Relaxed structures: In2AlAs2Sb

In strained In2AlAs2Sb, one Sb atom in 4 was replaced by Si, Sn or Te. All runs used one cell of 24 atoms, in which the atoms and the lattice normal to the strained plane relaxed.

In2AlAs2Sb (P3m1), under -1.6% of biaxial strain in the (0001) plane (on the ordered crystal's own axes), relaxed in PBEsol (VASP):
{"group": "P3m1", "cell": {"a": 4.24, "c": 10.696}, "sites": [["Al", "1a", 0, 0, 0.2493], ["As", "1a", 0, 0, 0.0199], ["As", "1c", "2/3", "1/3", 0.3146], ["In", "1b", "1/3", "2/3", 0.9337], ["In", "1c", "2/3", "1/3", 0.5605], ["Sb", "1b", "1/3", "2/3", 0.672]]}

Si substituting for Sb in In2AlAs2Sb (P3m1), under -1.6% of biaxial strain in the (0001) plane (on the ordered crystal's own axes), 1 in 4, spin-polarized, relaxed in PBEsol (VASP):
{"group": "P3m1", "cell": {"a": 8.48, "c": 10.623}, "sites": [["Al", "1c", "2/3", "1/3", 0.2532], ["Al", "3d", 0.1657, 0.3314, 0.2482], ["As", "1b", "1/3", "2/3", 0.3133], ["As", "1c", "2/3", "1/3", 0.022], ["As", "3d", 0.1635, 0.327, 0.0175], ["As", "3d", 0.3324, 0.1662, 0.3166], ["In", "1a", 0, 0, 0.9147], ["In", "1b", "1/3", "2/3", 0.5617], ["In", "3d", 0.0019, 0.5009, 0.9364], ["In", "3d", 0.3086, 0.1543, 0.5637], ["Sb", "3d", 0.5034, 0.0069, 0.672], ["Si", "1a", 0, 0, 0.6719]]}

Sn substituting for Sb in In2AlAs2Sb (P3m1), under -1.6% of biaxial strain in the (0001) plane (on the ordered crystal's own axes), 1 in 4, spin-polarized, relaxed in PBEsol (VASP):
{"group": "P3m1", "cell": {"a": 8.48, "c": 10.769}, "sites": [["Al", "1c", "2/3", "1/3", 0.2468], ["Al", "3d", 0.1679, 0.3358, 0.2494], ["As", "1b", "1/3", "2/3", 0.32], ["As", "1c", "2/3", "1/3", 0.0189], ["As", "3d", 0.1673, 0.3345, 0.0216], ["As", "3d", 0.334, 0.167, 0.3118], ["In", "1a", 0, 0, 0.9369], ["In", "1b", "1/3", "2/3", 0.5655], ["In", "3d", 0.0005, 0.5003, 0.9338], ["In", "3d", 0.3243, 0.1622, 0.5554], ["Sb", "3d", 0.5029, 0.0059, 0.6718], ["Sn", "1a", 0, 0, 0.6804]]}

Te substituting for Sb in In2AlAs2Sb (P3m1), under -1.6% of biaxial strain in the (0001) plane (on the ordered crystal's own axes), 1 in 4, relaxed in PBEsol (VASP):
{"group": "P3m1", "cell": {"a": 8.48, "c": 10.769}, "sites": [["Al", "1c", "2/3", "1/3", 0.2518], ["Al", "3d", 0.1665, 0.333, 0.2492], ["As", "1b", "1/3", "2/3", 0.3099], ["As", "1c", "2/3", "1/3", 0.023], ["As", "3d", 0.1682, 0.3364, 0.0205], ["As", "3d", 0.3319, 0.166, 0.313], ["In", "1a", 0, 0, 0.9453], ["In", "1b", "1/3", "2/3", 0.5528], ["In", "3d", 0.3458, 0.1729, 0.5569], ["In", "3d", 0.5012, 0.0023, 0.9347], ["Sb", "3d", 0.0062, 0.5031, 0.6736], ["Te", "1a", 0, 0, 0.6736]]}
